Relaxed structures: NbSiC2

Films of NbSiC2 with (11-20) faces were cut to different thicknesses. Each has the bulk's composition, and bare surfaces. Indices refer to the conventional cell of the ordered crystal (P63mc). The in-plane lattice was held at the bulk's, and all atoms relaxed.

NbSiC2 (P63mc), relaxed in PBE (Quantum ESPRESSO):
{"group": "P6_3mc", "cell": {"a": 3.207, "c": 11.148}, "sites": [["C", "2a", 0, 0, 0.0144], ["C", "2b", "1/3", "2/3", 0.2385], ["Nb", "2b", "1/3", "2/3", 0.434], ["Si", "2a", 0, 0, 0.1891]]}

The (11-20) surface of NbSiC2 (P63mc), 4.8 Å film, relaxed in PBE (Quantum ESPRESSO):
24
Lattice="11.1478 0 0 0 5.5553 0 0 0 16.2062" pbc="T T F"
C 5.331 2.063 6.441
C 10.905 3.493 6.441
Nb 6.467 0.501 6.639
Nb 0.893 5.054 6.639
C 8.219 1.597 6.746
C 2.645 3.958 6.746
Si 3.617 2.428 6.841
Si 9.191 3.127 6.841
Si 9.082 0.556 8.103
C 10.983 0.685 8.103
C 2.809 1.242 8.103
Nb 0.892 2.639 8.103
Nb 6.466 2.916 8.103
C 8.383 4.314 8.103
C 5.409 4.87 8.103
Si 3.508 4.999 8.103
Si 3.617 2.428 9.365
Si 9.191 3.127 9.365
C 8.219 1.597 9.461
C 2.645 3.958 9.461
Nb 6.467 0.501 9.567
Nb 0.893 5.054 9.567
C 5.331 2.063 9.766
C 10.905 3.493 9.766

The (11-20) surface of NbSiC2 (P63mc), 6.4 Å film, relaxed in PBE (Quantum ESPRESSO):
32
Lattice="11.1478 0 0 0 5.5553 0 0 0 17.8092" pbc="T T F"
C 5.428 2.641 6.431
C 11.002 2.915 6.431
Nb 6.306 0.87 6.542
Nb 0.732 4.685 6.542
C 8.292 1.159 6.735
C 2.719 4.396 6.735
Si 9.262 2.686 6.872
Si 3.688 2.87 6.872
C 10.938 0.268 8.003
C 5.364 5.287 8.003
Si 9.035 0.119 8.101
C 2.898 1.704 8.078
Nb 0.769 2.104 8.147
Nb 6.343 3.451 8.147
C 8.472 3.851 8.078
Si 3.461 5.436 8.101
Nb 6.343 0.673 9.663
C 8.472 1.073 9.732
Si 3.461 2.658 9.708
Si 9.035 2.897 9.708
C 2.898 4.482 9.732
Nb 0.769 4.882 9.663
C 5.364 2.51 9.806
C 10.938 3.046 9.806
Si 3.688 0.092 10.937
Si 9.262 5.463 10.937
C 2.719 1.619 11.075
C 8.292 3.937 11.075
Nb 0.732 1.908 11.268
Nb 6.306 3.648 11.268
C 11.002 0.137 11.378
C 5.428 5.418 11.378

The (11-20) surface of NbSiC2 (P63mc), 8.0 Å film, relaxed in PBE (Quantum ESPRESSO):
40
Lattice="11.1478 0 0 0 5.5553 0 0 0 19.4123" pbc="T T F"
C 5.41 2.694 6.399
C 10.984 2.861 6.399
Nb 6.303 0.914 6.507
Nb 0.729 4.641 6.507
C 8.295 1.081 6.731
C 2.721 4.475 6.731
Si 9.253 2.616 6.901
Si 3.679 2.939 6.901
C 10.971 0.159 8.011
C 5.397 5.396 8.011
Si 9.043 0.057 8.119
C 2.906 1.768 8.134
Nb 0.744 2.014 8.066
Nb 6.318 3.541 8.066
C 8.48 3.787 8.134
Si 3.469 5.499 8.119
Nb 6.338 0.791 9.706
C 8.489 0.957 9.706
C 5.393 2.648 9.706
Si 3.467 2.745 9.706
Si 9.041 2.811 9.706
C 10.967 2.907 9.706
C 2.916 4.599 9.706
Nb 0.764 4.764 9.706
Si 9.043 0.057 11.293
C 2.906 1.768 11.279
Nb 0.744 2.014 11.346
Nb 6.318 3.541 11.346
C 8.48 3.787 11.279
Si 3.469 5.499 11.293
C 10.971 0.159 11.401
C 5.397 5.396 11.401
Si 9.253 2.616 12.511
Si 3.679 2.939 12.511
C 8.295 1.081 12.681
C 2.721 4.475 12.681
Nb 6.303 0.914 12.905
Nb 0.729 4.641 12.905
C 5.41 2.694 13.013
C 10.984 2.861 13.013
